YAgGa (P-6m2)

YAgGa was built from YAgAl (P-6m2) by replacing Al by Ga.

We optimised the atoms and lattice with plane-wave r2SCAN in our DFT code, keeping the symmetry. For comparison we relaxed it with PBEsol (our DFT code).

Computing times, on virtual CPUs of a shared AMD EPYC server
Method | k-points | One run
r2SCAN (our DFT code) | 9×9×5 | 45 s on 1 CPU
PBEsol (our DFT code) | 9×9×5 | 31 s on 1 CPU
rSCAN (VASP) | 9×9×5 | not given
HSE06 (our DFT code) | 7×7×4 | 90 s on 4 CPUs
HSEsol+SOC (our DFT code) | 7×7×4 | 5.7 min on 12 CPUs
One run is the wall time to compute the 6-atom cell from scratch, at fixed geometry with those k-points, plus any analysis of its bands, orbitals and charges, which differs between methods.

The plasma energy is the unscreened one, from the bands' slopes on the Fermi surface, which was sampled on a fine grid of its own, and not on the k-mesh. It is not the plasmon's energy, which is shifted by transitions between bands. Among metals that have been measured, Drude fits to optical data mostly come within 10% of such values for simple and noble metals. They are up to about 40% lower for transition metals and their compounds, and lower still for strongly correlated ones. The mean over directions is a root mean square. The product ρλ of resistivity and mean free path follows from the Fermi surface alone, which was sampled on a fine grid of its own, and not on the k-mesh. It assumes one mean free path λ for all electrons, and gives neither ρ nor λ by itself. The smaller it is, the less resistivity a thin film's or wire's surfaces add. As a guide to real films it is rough: among metals that have been measured, fits to resistivity against thickness match it for some, and are larger for most, at times tenfold. The mean over directions is a harmonic one, and can be far from the value in any one direction: here the values in the basal plane and along c differ by a factor of up to 1.7.

The crystal is hexagonal (P-6m2). Its primitive cell in extended XYZ format, in Å:
6
Lattice="4.5644 0 0 -2.2822 3.9529 0 0 0 6.9943" pbc="T T T"
Ga 2.282 1.318 1.967
Ga 2.282 1.318 5.027
Y 0 0 0
Y 0 0 3.497
Ag 0 2.635 1.69
Ag 0 2.635 5.304

At 0 K, PBEsol finds an imaginary vibration in a supercell of 864 atoms, which may only come from too few k-points.

Method | Formation energy (eV/atom) | Volume per atom (Å³) | Drude plasma energy (mean over directions), in eV | Resistivity times mean free path, ρλ (mean over directions), in 10⁻¹⁶ Ω m²
r2SCAN | −0.572 | 21.03 | 3.47 | 24.3
PBEsol | −0.562 | 20.36 | 3.61 | 20.8

It has no band gap in r2SCAN, and the states at the Fermi level are mainly Y d. It has none in HSE06 or HSEsol+SOC either.